Relaxed structures: Zr2N2O

One point defect at a time was put into Zr2N2O: N vacancy (5-fold site); Zr vacancy (5-fold site); Zr vacancy (6-fold site). The perfect cell has 30 atoms. Its lattice was held, and the atoms relaxed.

Zr2N2O (C2/m), relaxed in r2SCAN:
{"group": "C2/m", "cell": {"a": 10.665, "b": 4.249, "c": 6.912, "beta": 116.28}, "sites": [["N", "4i", 0.0314, 0.5, 0.226], ["N", "4i", 0.1585, 0, 0.0425], ["O", "4i", 0.1367, 0, 0.6178], ["Zr", "4i", 0.0205, 0, 0.2813], ["Zr", "4i", 0.174, 0.5, 0.0943]]}

Zr2N2O (C2/m), relaxed in PBEsol:
{"group": "C2/m", "cell": {"a": 10.483, "b": 4.269, "c": 6.776, "beta": 115.45}, "sites": [["N", "4i", 0.0281, 0.5, 0.226], ["N", "4i", 0.1581, 0, 0.0492], ["O", "4i", 0.138, 0, 0.617], ["Zr", "4i", 0.0225, 0, 0.2795], ["Zr", "4i", 0.1735, 0.5, 0.092]]}

Zr2N2O (C2/m), relaxed in r2SCAN+rVV10:
{"group": "C2/m", "cell": {"a": 10.568, "b": 4.271, "c": 6.824, "beta": 115.75}, "sites": [["N", "4i", 0.0299, 0.5, 0.227], ["N", "4i", 0.1582, 0, 0.0477], ["O", "4i", 0.1375, 0, 0.6175], ["Zr", "4i", 0.0227, 0, 0.2807], ["Zr", "4i", 0.1739, 0.5, 0.0936]]}

A neutral N vacancy (5-fold site) in Zr2N2O (C2/m), 30-atom cell, relaxed in r2SCAN:
29
Lattice="3.0222 0 -6.2167 5.3326 -6.3739 -0.0326 -5.3326 -6.3739 0.0326" pbc="T T T"
N 4.588 -8.523 -5.913
N 4.588 -4.224 -5.913
Zr 4.584 -6.374 -5.743
Zr -0.74 -8.553 -5.611
Zr -0.74 -4.195 -5.611
N 2.68 -10.655 -4.811
N 2.693 -6.374 -4.835
N 2.68 -2.093 -4.811
Zr 2.407 -8.466 -4.473
Zr 2.407 -4.281 -4.473
Zr -3.045 -6.374 -4.347
O 5.667 -6.374 -3.866
O 0.413 -8.451 -3.838
O 0.413 -4.297 -3.838
O 2.627 -8.519 -2.39
O 2.627 -4.229 -2.39
O -2.8 -6.374 -2.307
Zr 0.627 -8.536 -1.758
Zr 5.799 -6.374 -1.788
Zr 0.627 -4.211 -1.758
N 0.394 -6.374 -1.407
N 0.409 -10.632 -1.346
N 0.409 -2.116 -1.346
Zr -1.527 -6.374 -0.661
Zr 3.77 -8.509 -0.589
Zr 3.77 -4.239 -0.589
N 3.846 -6.374 -0.374
N -1.533 -8.478 -0.286
N -1.533 -4.27 -0.286

A neutral N vacancy (5-fold site) in Zr2N2O (C2/m), 30-atom cell, relaxed in PBEsol:
29
Lattice="2.9228 0 -6.1136 5.2417 -6.403 0.009 -5.2417 -6.403 -0.009" pbc="T T T"
N 4.435 -8.566 -5.754
N 4.435 -4.24 -5.754
Zr 4.47 -6.403 -5.659
Zr -0.773 -8.593 -5.546
Zr -0.773 -4.213 -5.546
N 2.56 -6.403 -4.768
N 2.565 -10.711 -4.726
N 2.565 -2.095 -4.726
Zr 2.365 -8.499 -4.406
Zr 2.365 -4.307 -4.406
Zr -3.027 -6.403 -4.314
O 0.363 -8.485 -3.781
O 5.512 -6.403 -3.764
O 0.363 -4.321 -3.781
O 2.581 -8.55 -2.343
O -2.762 -6.403 -2.296
O 2.581 -4.256 -2.343
Zr 0.563 -8.582 -1.715
Zr 5.66 -6.403 -1.708
Zr 0.563 -4.224 -1.715
N 0.417 -6.403 -1.393
N 0.427 -10.691 -1.326
N 0.427 -2.115 -1.326
Zr -1.493 -6.403 -0.648
Zr 3.697 -8.549 -0.536
Zr 3.697 -4.257 -0.536
N -1.459 -8.526 -0.354
N 3.78 -6.403 -0.361
N -1.459 -4.28 -0.354

A neutral N vacancy (5-fold site) in Zr2N2O (C2/m), 30-atom cell, relaxed in r2SCAN+rVV10:
29
Lattice="2.9609 0 -6.1477 5.2838 -6.4072 -0.0034 -5.2838 -6.4072 0.0034" pbc="T T T"
N 4.485 -8.57 -5.799
N 4.485 -4.244 -5.799
Zr 4.517 -6.407 -5.681
Zr -0.765 -8.595 -5.566
Zr -0.765 -4.219 -5.566
N 2.61 -10.717 -4.75
N 2.605 -6.407 -4.786
N 2.61 -2.098 -4.75
Zr 2.396 -8.507 -4.423
Zr 2.396 -4.307 -4.423
Zr -3.029 -6.407 -4.324
O 0.383 -8.493 -3.804
O 5.581 -6.407 -3.801
O 0.383 -4.321 -3.804
O 2.599 -8.556 -2.354
O 2.599 -4.258 -2.354
O -2.779 -6.407 -2.299
Zr 0.574 -8.584 -1.735
Zr 5.718 -6.407 -1.735
Zr 0.574 -4.23 -1.735
N 0.411 -6.407 -1.399
N 0.417 -10.694 -1.34
N 0.417 -2.12 -1.34
Zr -1.512 -6.407 -0.651
Zr 3.729 -8.554 -0.556
Zr 3.729 -4.26 -0.556
N 3.805 -6.407 -0.367
N -1.481 -8.531 -0.338
N -1.481 -4.283 -0.338

A neutral Zr vacancy (5-fold site) in Zr2N2O (C2/m), 30-atom cell, spin-polarized, relaxed in r2SCAN:
29
Lattice="3.0222 0 -6.2167 5.3326 -6.3739 -0.0326 -5.3326 -6.3739 0.0326" pbc="T T T"
N -0.666 -6.374 -6.108
N 2.976 -6.374 -5.913
N 4.706 -8.493 -5.83
N 4.706 -4.255 -5.83
Zr -0.724 -8.389 -5.453
Zr -0.724 -4.359 -5.453
Zr 5.122 -6.374 -5.42
N 2.69 -10.301 -4.816
N 2.69 -2.447 -4.816
Zr 2.593 -8.389 -4.504
Zr 2.593 -4.359 -4.504
O 0.499 -8.195 -3.751
O 0.499 -4.553 -3.751
O 4.466 -6.374 -3.528
O -3.162 -6.374 -2.611
O 2.699 -8.556 -2.351
O 2.699 -4.192 -2.351
Zr 5.678 -6.374 -1.851
Zr 0.797 -8.614 -1.723
Zr 0.797 -4.134 -1.723
N 0.381 -10.569 -1.363
N 0.381 -2.179 -1.363
Zr -2.003 -6.374 -1.047
N 0.337 -6.374 -0.943
Zr -1.513 -10.51 -0.423
N 3.813 -6.374 -0.359
Zr -1.513 -2.238 -0.423
N -1.616 -8.382 -0.266
N -1.616 -4.366 -0.266

A neutral Zr vacancy (5-fold site) in Zr2N2O (C2/m), 30-atom cell, spin-polarized, relaxed in PBEsol:
29
Lattice="2.9228 0 -6.1136 5.2417 -6.403 0.009 -5.2417 -6.403 -0.009" pbc="T T T"
N -0.681 -6.403 -6.034
N 4.563 -8.54 -5.692
N 2.832 -6.403 -5.74
N 4.563 -4.266 -5.692
Zr -0.761 -8.424 -5.414
Zr -0.761 -4.381 -5.414
Zr 4.958 -6.403 -5.316
N 2.581 -10.356 -4.729
N 2.581 -2.45 -4.729
Zr 2.52 -8.423 -4.423
Zr 2.52 -4.383 -4.423
O 0.446 -8.232 -3.7
O 0.446 -4.574 -3.7
O 4.356 -6.403 -3.423
O -3.09 -6.403 -2.643
O 2.639 -8.573 -2.301
O 2.639 -4.233 -2.301
Zr 5.582 -6.403 -1.777
Zr 0.725 -8.642 -1.673
Zr 0.725 -4.164 -1.673
N 0.4 -10.624 -1.336
N 0.4 -2.182 -1.336
Zr -1.936 -6.403 -1.085
N 0.346 -6.403 -0.871
Zr -1.504 -10.565 -0.426
Zr -1.504 -2.241 -0.426
N -1.539 -8.432 -0.347
N 3.757 -6.403 -0.337
N -1.539 -4.374 -0.347

A neutral Zr vacancy (5-fold site) in Zr2N2O (C2/m), 30-atom cell, spin-polarized, relaxed in r2SCAN+rVV10:
29
Lattice="2.9609 0 -6.1477 5.2838 -6.4072 -0.0034 -5.2838 -6.4072 0.0034" pbc="T T T"
N -0.678 -6.407 -6.066
N 2.899 -6.407 -5.827
N 4.62 -8.542 -5.727
N 4.62 -4.272 -5.727
Zr -0.756 -8.421 -5.415
Zr -0.756 -4.394 -5.415
Zr 5.039 -6.407 -5.342
N 2.623 -10.357 -4.744
N 2.623 -2.457 -4.744
Zr 2.563 -8.432 -4.441
Zr 2.563 -4.382 -4.441
O 0.465 -8.224 -3.714
O 0.465 -4.59 -3.714
O 4.374 -6.407 -3.457
O -3.134 -6.407 -2.65
O 2.663 -8.585 -2.311
O 2.663 -4.229 -2.311
Zr 5.614 -6.407 -1.808
Zr 0.747 -8.659 -1.691
Zr 0.747 -4.155 -1.691
N 0.388 -10.631 -1.351
N 0.388 -2.183 -1.351
Zr -1.969 -6.407 -1.092
N 0.351 -6.407 -0.918
Zr -1.51 -10.563 -0.422
Zr -1.51 -2.251 -0.422
N -1.564 -8.431 -0.326
N 3.785 -6.407 -0.338
N -1.564 -4.383 -0.326

A neutral Zr vacancy (6-fold site) in Zr2N2O (C2/m), 30-atom cell, spin-polarized, relaxed in r2SCAN:
29
Lattice="3.0222 0 -6.2167 5.3326 -6.3739 -0.0326 -5.3326 -6.3739 0.0326" pbc="T T T"
N 4.565 -8.518 -5.942
N 4.565 -4.23 -5.942
N -1.022 -6.374 -5.785
Zr -0.617 -8.432 -5.665
Zr -0.617 -4.316 -5.665
Zr 4.671 -6.374 -5.601
N 2.691 -10.614 -4.866
N 2.691 -2.134 -4.866
N 2.779 -6.374 -4.594
Zr 2.392 -8.539 -4.511
Zr -2.849 -6.374 -4.469
Zr 2.392 -4.209 -4.511
O 0.386 -8.488 -3.833
O 5.708 -6.374 -3.841
O 0.386 -4.26 -3.833
O -2.689 -6.374 -2.466
O 2.536 -8.46 -2.386
O 2.536 -4.288 -2.386
Zr 6.168 -6.374 -1.848
Zr 0.522 -8.469 -1.729
Zr 0.522 -4.278 -1.729
N 0.37 -10.633 -1.412
N 0.37 -2.115 -1.412
N 0.382 -6.374 -1.288
Zr 3.737 -8.463 -0.676
Zr 3.737 -4.284 -0.676
N 3.656 -6.374 -0.269
N -1.533 -8.583 -0.244
N -1.533 -4.165 -0.244

A neutral Zr vacancy (6-fold site) in Zr2N2O (C2/m), 30-atom cell, spin-polarized, relaxed in PBEsol (doubtful):
29
Lattice="2.9228 0 -6.1136 5.2417 -6.403 0.009 -5.2417 -6.403 -0.009" pbc="T T T"
N 4.429 -8.558 -5.782
N 4.429 -4.248 -5.782
N -1.04 -6.403 -5.703
Zr -0.646 -8.468 -5.618
Zr -0.646 -4.338 -5.618
Zr 4.528 -6.403 -5.51
N 2.57 -10.664 -4.796
N 2.57 -2.142 -4.796
N 2.657 -6.403 -4.598
Zr 2.342 -8.564 -4.436
Zr -2.833 -6.403 -4.423
Zr 2.342 -4.242 -4.436
O 0.328 -8.495 -3.769
O 0.328 -4.311 -3.769
O 5.584 -6.403 -3.743
O -2.65 -6.403 -2.436
O 2.491 -8.505 -2.348
O 2.491 -4.301 -2.348
Zr 6.006 -6.403 -1.757
Zr 0.456 -8.448 -1.683
Zr 0.456 -4.358 -1.683
N 0.393 -10.677 -1.376
N 0.393 -2.129 -1.376
N 0.431 -6.403 -1.229
Zr 3.662 -8.508 -0.626
Zr 3.662 -4.298 -0.626
N -1.493 -8.634 -0.29
N 3.646 -6.403 -0.294
N -1.493 -4.172 -0.29

A neutral Zr vacancy (6-fold site) in Zr2N2O (C2/m), 30-atom cell, spin-polarized, relaxed in r2SCAN+rVV10:
29
Lattice="2.9609 0 -6.1477 5.2838 -6.4072 -0.0034 -5.2838 -6.4072 0.0034" pbc="T T T"
N 4.472 -8.563 -5.838
N 4.472 -4.251 -5.838
N -1.024 -6.407 -5.731
Zr -0.623 -8.467 -5.631
Zr -0.623 -4.348 -5.631
Zr 4.591 -6.407 -5.53
N 2.626 -10.678 -4.811
N 2.626 -2.136 -4.811
Zr 2.375 -8.591 -4.462
N 2.691 -6.407 -4.541
Zr 2.375 -4.223 -4.462
Zr -2.843 -6.407 -4.443
O 0.352 -8.54 -3.795
O 5.62 -6.407 -3.77
O 0.352 -4.274 -3.795
O 2.509 -8.504 -2.359
O -2.669 -6.407 -2.448
O 2.509 -4.31 -2.359
Zr 6.078 -6.407 -1.781
Zr 0.47 -8.503 -1.7
Zr 0.47 -4.312 -1.7
N 0.377 -10.692 -1.396
N 0.377 -2.123 -1.396
N 0.383 -6.407 -1.282
Zr 3.692 -8.503 -0.649
Zr 3.692 -4.312 -0.649
N -1.494 -8.631 -0.284
N 3.637 -6.407 -0.276
N -1.494 -4.183 -0.284
